Relaxed structures: SrBi2O6

A uniaxial stress strained SrBi2O6 along [0001]. Positive strain is tensile. The atoms and the rest of the lattice relaxed, so that the only stress is the imposed one.

SrBi2O6 (P-31m), relaxed in BLYP (SIESTA):
{"group": "P-31m", "cell": {"a": 5.813, "c": 5.483}, "sites": [["Bi", "2d", "1/3", "2/3", 0.5], ["O", "6k", 0, 0.37, 0.7238], ["Sr", "1a", 0, 0, 0]]}

SrBi2O6 (P-31m), -3% uniaxial strain along [0001], relaxed in PBEsol (VASP):
{"group": "P-31m", "cell": {"a": 5.613, "c": 5.185}, "sites": [["Bi", "2d", "1/3", "2/3", 0.5], ["O", "6k", 0, 0.3707, 0.7245], ["Sr", "1a", 0, 0, 0]]}

SrBi2O6 (P-31m), -3% uniaxial strain along [0001], relaxed in BLYP (SIESTA):
{"group": "P-31m", "cell": {"a": 5.848, "c": 5.314}, "sites": [["Bi", "2d", "1/3", "2/3", 0.5], ["O", "6k", 0, 0.3703, 0.7279], ["Sr", "1a", 0, 0, 0]]}

SrBi2O6 (P-31m), -1.5% uniaxial strain along [0001], relaxed in PBEsol (VASP):
{"group": "P-31m", "cell": {"a": 5.596, "c": 5.265}, "sites": [["Bi", "2d", "1/3", "2/3", 0.5], ["O", "6k", 0, 0.3703, 0.7222], ["Sr", "1a", 0, 0, 0]]}

SrBi2O6 (P-31m), -1.5% uniaxial strain along [0001], relaxed in BLYP (SIESTA):
{"group": "P-31m", "cell": {"a": 5.83, "c": 5.397}, "sites": [["Bi", "2d", "1/3", "2/3", 0.5], ["O", "6k", 0, 0.3702, 0.7259], ["Sr", "1a", 0, 0, 0]]}

SrBi2O6 (P-31m), +1.5% uniaxial strain along [0001], relaxed in PBEsol (VASP):
{"group": "P-31m", "cell": {"a": 5.566, "c": 5.426}, "sites": [["Bi", "2d", "1/3", "2/3", 0.5], ["O", "6k", 0, 0.3693, 0.7178], ["Sr", "1a", 0, 0, 0]]}

SrBi2O6 (P-31m), +1.5% uniaxial strain along [0001], relaxed in BLYP (SIESTA):
{"group": "P-31m", "cell": {"a": 5.798, "c": 5.561}, "sites": [["Bi", "2d", "1/3", "2/3", 0.5], ["O", "6k", 0, 0.3699, 0.7219], ["Sr", "1a", 0, 0, 0]]}

SrBi2O6 (P-31m), +3% uniaxial strain along [0001], relaxed in PBEsol (VASP):
{"group": "P-31m", "cell": {"a": 5.551, "c": 5.506}, "sites": [["Bi", "2d", "1/3", "2/3", 0.5], ["O", "6k", 0, 0.3687, 0.7157], ["Sr", "1a", 0, 0, 0]]}

SrBi2O6 (P-31m), +3% uniaxial strain along [0001], relaxed in BLYP (SIESTA):
{"group": "P-31m", "cell": {"a": 5.783, "c": 5.643}, "sites": [["Bi", "2d", "1/3", "2/3", 0.5], ["O", "6k", 0, 0.3696, 0.7199], ["Sr", "1a", 0, 0, 0]]}

SrBi2O6 (P-31m), +3% uniaxial strain along [0001], other dimensions held, relaxed in PBEsol (VASP):
{"group": "P-31m", "cell": {"a": 5.581, "c": 5.506}, "sites": [["Bi", "2d", "1/3", "2/3", 0.5], ["O", "6k", 0, 0.3694, 0.7151], ["Sr", "1a", 0, 0, 0]]}

SrBi2O6 (P-31m), +3% uniaxial strain along [0001], other dimensions held, relaxed in BLYP (SIESTA):
{"group": "P-31m", "cell": {"a": 5.814, "c": 5.643}, "sites": [["Bi", "2d", "1/3", "2/3", 0.5], ["O", "6k", 0, 0.3701, 0.7194], ["Sr", "1a", 0, 0, 0]]}
